Computed properties of Ca2LaNi (P4mm)

The starting structure is a calculated one from the Alexandria database (agm003173540).

How was it computed?
The DFT code relaxed the cell in r2SCAN, with the DFT code's soft PAW datasets, plane waves to 500 eV, Gaussian smearing of 0.1 eV. A copy was also relaxed with PBEsol.

Computing times, on virtual CPUs of a shared AMD EPYC server
Method | k-points | One run
r2SCAN | 10×10×4 | 43 s on 1 CPU
PBEsol | 10×10×4 | 36 s on 1 CPU
r2SCAN+rVV10 | 10×10×4 | 33 s on 1 CPU
HSE06 | 8×8×3 | 72 s on 2 CPUs
HISS | 8×8×3 | 78 s on 2 CPUs
PBEsol+DMFT (w2dynamics) | 10×10×4 | not given
One run is the wall time to compute the 4-atom cell from scratch, at fixed geometry with those k-points, plus any analysis of its bands, orbitals and charges, which differs between methods. DMFT's k-points and times are for primitive cells, which can have fewer atoms, and one run covers its bands and all the iterations of its loop.

The properties listed below are for a state with no moment on Ni. The plasma energy is the unscreened one, from the bands' slopes on the Fermi surface, which was sampled on a fine grid of its own, and not on the k-mesh. It is not the plasmon's energy, which is shifted by transitions between bands. Among metals that have been measured, Drude fits to optical data mostly come within 10% of such values for simple and noble metals. They are up to about 40% lower for transition metals and their compounds, and lower still for strongly correlated ones. The mean over directions is a root mean square. The resistivity is only the part that phonons cause in a perfect, ordered crystal, by the Boltzmann equation with harmonic phonons and no thermal expansion. In tests, half of 74 compounds measured 1.1 to 2 times r2SCAN's value, or 1.2 to 2.1 times PBEsol's, in part from their defects. A quarter measured more, carbides often several times as much, and a few about a third less than was computed. The mean over directions is the inverse of the mean conductivity, and is near a polycrystal's value.

What does the calculation predict?
Method | Formation energy (eV/atom) | Volume per atom (Å³) | Resistivity from phonons at 300 K (mean over directions), in μΩ cm | Drude plasma energy (mean over directions), in eV
r2SCAN | −0.045 | 31.00 | 42.6 | 3.03
PBEsol | −0.054 | 29.36 | 49.5 | 2.87

It has no band gap in r2SCAN. It has none in HSE06 or HISS either. Dynamical mean-field theory (PBEsol+DMFT in w2dynamics; U = 8.5 eV and J = 0.93 eV on Ni d; no 4f states) describes the paramagnet at 600 K. Such results depend on U and J. The paramagnet is a Fermi liquid. It has a mass enhancement of 1.1 and no large unscreened d moment.

What is known of its stability?
At 0 K, r2SCAN finds no imaginary vibration in a supercell of 128 atoms.

Where are the atoms?
data_Ca2LaNi
_symmetry_space_group_name_H-M 'P4mm'
_symmetry_Int_Tables_number 99
_cell_length_a 3.581
_cell_length_b 3.581
_cell_length_c 9.667
_cell_angle_alpha 90
_cell_angle_beta 90
_cell_angle_gamma 90
loop_
_atom_site_label
_atom_site_fract_x
_atom_site_fract_y
_atom_site_fract_z
Ca1 0 0 0.9947
Ca2 0.5 0.5 0.3199
Ni1 0.5 0.5 0.8067
La1 0 0 0.655